Relaxed structures: Hf2ZrSe4Te2

Sheets with different numbers of layers were taken from layered Hf2ZrSe4Te2, stacked as in the bulk. Each sheet stands free in vacuum, and its atoms and in-plane lattice relaxed.

A sheet of Hf2ZrSe4Te2 (C2/m), 1 layer, relaxed in PBE+D3(BJ) (VASP):
9
Lattice="10.0558 -0.0021 0 -0.7142 3.7241 0 0 0 16.5889" pbc="T T F"
Te 5.358 1.028 6.472
Se 1.801 2.276 6.74
Se 8.287 3.52 6.704
Hf 3.151 0.604 8.3
Zr -0.357 1.862 8.294
Hf 6.191 3.118 8.289
Se 7.54 1.446 9.848
Se 1.054 0.202 9.885
Te 3.984 2.694 10.117

A sheet of Hf2ZrSe4Te2 (C2/m), 2 layers, relaxed in PBE+D3(BJ) (VASP):
18
Lattice="10.0332 -0.0005 0 -0.712 3.7126 0 0 0 22.8973" pbc="T T F"
Te 5.348 1.026 6.454
Se 1.769 2.264 6.712
Se 8.261 3.509 6.699
Hf 3.131 0.6 8.265
Zr 9.664 1.853 8.301
Hf 6.174 3.109 8.285
Se 1.05 0.201 9.879
Se 7.511 1.44 9.864
Te 3.96 2.684 10.074
Te 1.664 2.244 12.824
Se 5.287 1.014 13.018
Se 8.146 3.487 13.033
Hf 3.206 0.615 14.632
Hf 9.483 1.819 14.612
Zr 5.993 3.074 14.596
Se 7.396 1.418 16.198
Se 3.855 2.664 16.185
Te 0.988 0.19 16.444
